Relaxed structures: In5Ga3Se5S3

Biaxial strain was applied to In5Ga3Se5S3 in the (001) plane. Positive strain is tensile. Indices refer to the conventional cell of the ordered crystal (Pm). The atoms and the rest of the lattice relaxed, so that the only stress is the imposed one.

In5Ga3Se5S3 (Pm), relaxed in PBE+D3(BJ) (VASP):
{"group": "Pm", "cell": {"a": 6.731, "b": 3.86, "c": 16.262, "beta": 90.07}, "sites": [["Ga", "1a", 0.6625, 0, 0.3431], ["Ga", "1b", 0.8368, 0.5, 0.6685], ["Ga", "1b", 0.8401, 0.5, 0.8219], ["In", "1a", 0.3287, 0, 0.8288], ["In", "1a", 0.333, 0, 0.6601], ["In", "1a", 0.6637, 0, 0.1808], ["In", "1b", 0.167, 0.5, 0.1694], ["In", "1b", 0.1702, 0.5, 0.3403], ["S", "1a", 0.3523, 0, 0.4108], ["S", "1a", 0.6871, 0, 0.6053], ["S", "1b", 0.8177, 0.5, 0.4037], ["Se", "1a", 0.341, 0, 0.0879], ["Se", "1a", 0.6861, 0, 0.8957], ["Se", "1b", 0.1432, 0.5, 0.5826], ["Se", "1b", 0.1454, 0.5, 0.9078], ["Se", "1b", 0.8252, 0.5, 0.0933]]}

In5Ga3Se5S3 (Pm), relaxed in PBE+D3 (SIESTA):
{"group": "Pm", "cell": {"a": 6.827, "b": 3.916, "c": 16.33, "beta": 90.08}, "sites": [["Ga", "1a", 0.6633, 0, 0.3428], ["Ga", "1b", 0.8345, 0.5, 0.6684], ["Ga", "1b", 0.8384, 0.5, 0.8218], ["In", "1a", 0.3288, 0, 0.8281], ["In", "1a", 0.3347, 0, 0.6596], ["In", "1a", 0.6643, 0, 0.1806], ["In", "1b", 0.1674, 0.5, 0.1702], ["In", "1b", 0.1705, 0.5, 0.3411], ["S", "1a", 0.353, 0, 0.411], ["S", "1a", 0.6868, 0, 0.6041], ["S", "1b", 0.8179, 0.5, 0.4039], ["Se", "1a", 0.3402, 0, 0.0889], ["Se", "1a", 0.6843, 0, 0.8955], ["Se", "1b", 0.1433, 0.5, 0.5836], ["Se", "1b", 0.146, 0.5, 0.9064], ["Se", "1b", 0.8266, 0.5, 0.094]]}

In5Ga3Se5S3 (Pm), +1% biaxial strain in the (001) plane, relaxed in r2SCAN+D3(BJ) (VASP):
{"group": "Pm", "cell": {"a": 6.778, "b": 3.887, "c": 16.296, "beta": 90.05}, "sites": [["Ga", "1a", 0.6617, 0, 0.343], ["Ga", "1b", 0.8372, 0.5, 0.6683], ["Ga", "1b", 0.8401, 0.5, 0.8206], ["In", "1a", 0.3288, 0, 0.8277], ["In", "1a", 0.3337, 0, 0.6597], ["In", "1a", 0.6634, 0, 0.1816], ["In", "1b", 0.1669, 0.5, 0.1709], ["In", "1b", 0.1701, 0.5, 0.3412], ["S", "1a", 0.3527, 0, 0.4088], ["S", "1a", 0.6878, 0, 0.6076], ["S", "1b", 0.8165, 0.5, 0.4012], ["Se", "1a", 0.3397, 0, 0.092], ["Se", "1a", 0.6863, 0, 0.8914], ["Se", "1b", 0.1437, 0.5, 0.5851], ["Se", "1b", 0.1453, 0.5, 0.9036], ["Se", "1b", 0.826, 0.5, 0.0974]]}

In5Ga3Se5S3 (Pm), +1% biaxial strain in the (001) plane, relaxed in PBE+D3(BJ) (VASP):
{"group": "Pm", "cell": {"a": 6.798, "b": 3.898, "c": 16.153, "beta": 90.04}, "sites": [["Ga", "1a", 0.6625, 0, 0.3434], ["Ga", "1b", 0.8364, 0.5, 0.6679], ["Ga", "1b", 0.8397, 0.5, 0.8224], ["In", "1a", 0.3297, 0, 0.8293], ["In", "1a", 0.3342, 0, 0.6592], ["In", "1a", 0.6637, 0, 0.18], ["In", "1b", 0.1662, 0.5, 0.1692], ["In", "1b", 0.1699, 0.5, 0.3416], ["S", "1a", 0.3528, 0, 0.4107], ["S", "1a", 0.6877, 0, 0.6052], ["S", "1b", 0.8168, 0.5, 0.4035], ["Se", "1a", 0.3398, 0, 0.0884], ["Se", "1a", 0.6864, 0, 0.8957], ["Se", "1b", 0.1435, 0.5, 0.5829], ["Se", "1b", 0.1455, 0.5, 0.9072], ["Se", "1b", 0.8254, 0.5, 0.0933]]}

In5Ga3Se5S3 (Pm), +1% biaxial strain in the (001) plane, relaxed in PBE+D3 (SIESTA):
{"group": "Pm", "cell": {"a": 6.895, "b": 3.955, "c": 16.21, "beta": 90.08}, "sites": [["Ga", "1a", 0.6634, 0, 0.3433], ["Ga", "1b", 0.8336, 0.5, 0.6678], ["Ga", "1b", 0.8375, 0.5, 0.8222], ["In", "1a", 0.3298, 0, 0.8286], ["In", "1a", 0.3359, 0, 0.6586], ["In", "1a", 0.6648, 0, 0.1799], ["In", "1b", 0.1668, 0.5, 0.1699], ["In", "1b", 0.1699, 0.5, 0.3423], ["S", "1a", 0.3533, 0, 0.4108], ["S", "1a", 0.6871, 0, 0.6038], ["S", "1b", 0.8171, 0.5, 0.404], ["Se", "1a", 0.3398, 0, 0.0894], ["Se", "1a", 0.6847, 0, 0.8957], ["Se", "1b", 0.1434, 0.5, 0.5839], ["Se", "1b", 0.146, 0.5, 0.9058], ["Se", "1b", 0.8268, 0.5, 0.0939]]}

In5Ga3Se5S3 (Pm), +2% biaxial strain in the (001) plane, relaxed in r2SCAN+D3(BJ) (VASP):
{"group": "Pm", "cell": {"a": 6.845, "b": 3.926, "c": 16.184, "beta": 90.04}, "sites": [["Ga", "1a", 0.6604, 0, 0.3429], ["Ga", "1b", 0.8381, 0.5, 0.6682], ["Ga", "1b", 0.8407, 0.5, 0.8215], ["In", "1a", 0.3301, 0, 0.8282], ["In", "1a", 0.3356, 0, 0.6588], ["In", "1a", 0.6629, 0, 0.1805], ["In", "1b", 0.1658, 0.5, 0.1705], ["In", "1b", 0.1686, 0.5, 0.3422], ["S", "1a", 0.352, 0, 0.4085], ["S", "1a", 0.6893, 0, 0.6079], ["S", "1b", 0.8146, 0.5, 0.4007], ["Se", "1a", 0.3383, 0, 0.0922], ["Se", "1a", 0.687, 0, 0.8917], ["Se", "1b", 0.1446, 0.5, 0.5855], ["Se", "1b", 0.1463, 0.5, 0.9034], ["Se", "1b", 0.8257, 0.5, 0.0972]]}

In5Ga3Se5S3 (Pm), +2% biaxial strain in the (001) plane, relaxed in PBE+D3(BJ) (VASP):
{"group": "Pm", "cell": {"a": 6.866, "b": 3.937, "c": 16.033, "beta": 90.06}, "sites": [["Ga", "1a", 0.6621, 0, 0.344], ["Ga", "1b", 0.8355, 0.5, 0.667], ["Ga", "1b", 0.8392, 0.5, 0.8226], ["In", "1a", 0.3305, 0, 0.8297], ["In", "1a", 0.3351, 0, 0.658], ["In", "1a", 0.6642, 0, 0.1794], ["In", "1b", 0.1662, 0.5, 0.1692], ["In", "1b", 0.1692, 0.5, 0.3431], ["S", "1a", 0.353, 0, 0.4108], ["S", "1a", 0.6878, 0, 0.6048], ["S", "1b", 0.8159, 0.5, 0.4036], ["Se", "1a", 0.3394, 0, 0.089], ["Se", "1a", 0.6868, 0, 0.8956], ["Se", "1b", 0.1434, 0.5, 0.583], ["Se", "1b", 0.1457, 0.5, 0.9065], ["Se", "1b", 0.8261, 0.5, 0.0936]]}

In5Ga3Se5S3 (Pm), +2% biaxial strain in the (001) plane, relaxed in PBE+D3 (SIESTA):
{"group": "Pm", "cell": {"a": 6.964, "b": 3.994, "c": 16.087, "beta": 90.07}, "sites": [["Ga", "1a", 0.663, 0, 0.3438], ["Ga", "1b", 0.8335, 0.5, 0.6671], ["Ga", "1b", 0.8375, 0.5, 0.8227], ["In", "1a", 0.3309, 0, 0.8291], ["In", "1a", 0.3373, 0, 0.6576], ["In", "1a", 0.6644, 0, 0.1791], ["In", "1b", 0.1659, 0.5, 0.1697], ["In", "1b", 0.1691, 0.5, 0.3435], ["S", "1a", 0.3533, 0, 0.4107], ["S", "1a", 0.688, 0, 0.6035], ["S", "1b", 0.8159, 0.5, 0.4039], ["Se", "1a", 0.3387, 0, 0.0898], ["Se", "1a", 0.6854, 0, 0.8958], ["Se", "1b", 0.1438, 0.5, 0.5842], ["Se", "1b", 0.1466, 0.5, 0.9053], ["Se", "1b", 0.8266, 0.5, 0.094]]}

In5Ga3Se5S3 (Pm), +3% biaxial strain in the (001) plane, relaxed in r2SCAN+D3(BJ) (VASP):
{"group": "Pm", "cell": {"a": 6.912, "b": 3.964, "c": 16.047, "beta": 90.06}, "sites": [["Ga", "1a", 0.6607, 0, 0.3439], ["Ga", "1b", 0.837, 0.5, 0.6667], ["Ga", "1b", 0.8399, 0.5, 0.8214], ["In", "1a", 0.3307, 0, 0.8287], ["In", "1a", 0.3363, 0, 0.6575], ["In", "1a", 0.6632, 0, 0.1801], ["In", "1b", 0.1655, 0.5, 0.1707], ["In", "1b", 0.1686, 0.5, 0.3441], ["S", "1a", 0.3529, 0, 0.409], ["S", "1a", 0.6891, 0, 0.607], ["S", "1b", 0.8142, 0.5, 0.4012], ["Se", "1a", 0.3377, 0, 0.0929], ["Se", "1a", 0.6874, 0, 0.8914], ["Se", "1b", 0.1446, 0.5, 0.5853], ["Se", "1b", 0.146, 0.5, 0.9026], ["Se", "1b", 0.8261, 0.5, 0.0976]]}

In5Ga3Se5S3 (Pm), +3% biaxial strain in the (001) plane, relaxed in PBE+D3(BJ) (VASP):
{"group": "Pm", "cell": {"a": 6.933, "b": 3.975, "c": 15.904, "beta": 90.06}, "sites": [["Ga", "1a", 0.6623, 0, 0.3449], ["Ga", "1b", 0.8346, 0.5, 0.666], ["Ga", "1b", 0.8385, 0.5, 0.8229], ["In", "1a", 0.3311, 0, 0.83], ["In", "1a", 0.3359, 0, 0.6566], ["In", "1a", 0.6646, 0, 0.1789], ["In", "1b", 0.166, 0.5, 0.1693], ["In", "1b", 0.1689, 0.5, 0.3448], ["S", "1a", 0.3536, 0, 0.411], ["S", "1a", 0.6879, 0, 0.6042], ["S", "1b", 0.8152, 0.5, 0.4038], ["Se", "1a", 0.3389, 0, 0.0897], ["Se", "1a", 0.6869, 0, 0.8955], ["Se", "1b", 0.1432, 0.5, 0.5829], ["Se", "1b", 0.1457, 0.5, 0.9058], ["Se", "1b", 0.8267, 0.5, 0.0939]]}

In5Ga3Se5S3 (Pm), +3% biaxial strain in the (001) plane, relaxed in PBE+D3 (SIESTA):
{"group": "Pm", "cell": {"a": 7.032, "b": 4.033, "c": 15.931, "beta": 90.06}, "sites": [["Ga", "1a", 0.6629, 0, 0.3449], ["Ga", "1b", 0.8329, 0.5, 0.666], ["Ga", "1b", 0.837, 0.5, 0.8232], ["In", "1a", 0.3319, 0, 0.8298], ["In", "1a", 0.3387, 0, 0.6562], ["In", "1a", 0.6646, 0, 0.1785], ["In", "1b", 0.1652, 0.5, 0.1694], ["In", "1b", 0.1682, 0.5, 0.3452], ["S", "1a", 0.3534, 0, 0.4108], ["S", "1a", 0.6886, 0, 0.6028], ["S", "1b", 0.8148, 0.5, 0.4043], ["Se", "1a", 0.338, 0, 0.0902], ["Se", "1a", 0.686, 0, 0.8959], ["Se", "1b", 0.1442, 0.5, 0.5842], ["Se", "1b", 0.1467, 0.5, 0.9048], ["Se", "1b", 0.8267, 0.5, 0.0939]]}

In5Ga3Se5S3 (Pm), +3% biaxial strain in the (001) plane, other dimensions held, relaxed in r2SCAN+D3(BJ) (VASP):
{"group": "Pm", "cell": {"a": 6.912, "b": 3.964, "c": 16.417, "beta": 90.08}, "sites": [["Ga", "1a", 0.6604, 0, 0.3421], ["Ga", "1b", 0.8379, 0.5, 0.6685], ["Ga", "1b", 0.8407, 0.5, 0.8201], ["In", "1a", 0.3302, 0, 0.8273], ["In", "1a", 0.3353, 0, 0.6595], ["In", "1a", 0.6628, 0, 0.1813], ["In", "1b", 0.1656, 0.5, 0.172], ["In", "1b", 0.1691, 0.5, 0.3418], ["S", "1a", 0.3523, 0, 0.4062], ["S", "1a", 0.6887, 0, 0.6102], ["S", "1b", 0.815, 0.5, 0.3983], ["Se", "1a", 0.3373, 0, 0.0956], ["Se", "1a", 0.6875, 0, 0.8886], ["Se", "1b", 0.1449, 0.5, 0.5878], ["Se", "1b", 0.1464, 0.5, 0.9003], ["Se", "1b", 0.826, 0.5, 0.1004]]}

In5Ga3Se5S3 (Pm), +3% biaxial strain in the (001) plane, other dimensions held, relaxed in PBE+D3(BJ) (VASP):
{"group": "Pm", "cell": {"a": 6.933, "b": 3.975, "c": 16.262, "beta": 90.07}, "sites": [["Ga", "1a", 0.6618, 0, 0.3429], ["Ga", "1b", 0.8358, 0.5, 0.6679], ["Ga", "1b", 0.8393, 0.5, 0.8219], ["In", "1a", 0.3302, 0, 0.8289], ["In", "1a", 0.3348, 0, 0.6588], ["In", "1a", 0.6644, 0, 0.1799], ["In", "1b", 0.1664, 0.5, 0.1702], ["In", "1b", 0.1693, 0.5, 0.3423], ["S", "1a", 0.3527, 0, 0.4082], ["S", "1a", 0.6875, 0, 0.6076], ["S", "1b", 0.8159, 0.5, 0.4008], ["Se", "1a", 0.339, 0, 0.0919], ["Se", "1a", 0.6867, 0, 0.8929], ["Se", "1b", 0.1436, 0.5, 0.5854], ["Se", "1b", 0.1457, 0.5, 0.9039], ["Se", "1b", 0.8267, 0.5, 0.0964]]}

In5Ga3Se5S3 (Pm), +3% biaxial strain in the (001) plane, other dimensions held, relaxed in PBE+D3 (SIESTA):
{"group": "Pm", "cell": {"a": 7.032, "b": 4.033, "c": 16.332, "beta": 90.08}, "sites": [["Ga", "1a", 0.662, 0, 0.3425], ["Ga", "1b", 0.8342, 0.5, 0.6682], ["Ga", "1b", 0.8388, 0.5, 0.8223], ["In", "1a", 0.3316, 0, 0.8286], ["In", "1a", 0.3368, 0, 0.6586], ["In", "1a", 0.6641, 0, 0.1794], ["In", "1b", 0.1656, 0.5, 0.1704], ["In", "1b", 0.1687, 0.5, 0.3426], ["S", "1a", 0.3526, 0, 0.408], ["S", "1a", 0.6878, 0, 0.6067], ["S", "1b", 0.8154, 0.5, 0.4009], ["Se", "1a", 0.3377, 0, 0.0923], ["Se", "1a", 0.6864, 0, 0.8933], ["Se", "1b", 0.1441, 0.5, 0.5866], ["Se", "1b", 0.1477, 0.5, 0.9031], ["Se", "1b", 0.8267, 0.5, 0.0964]]}
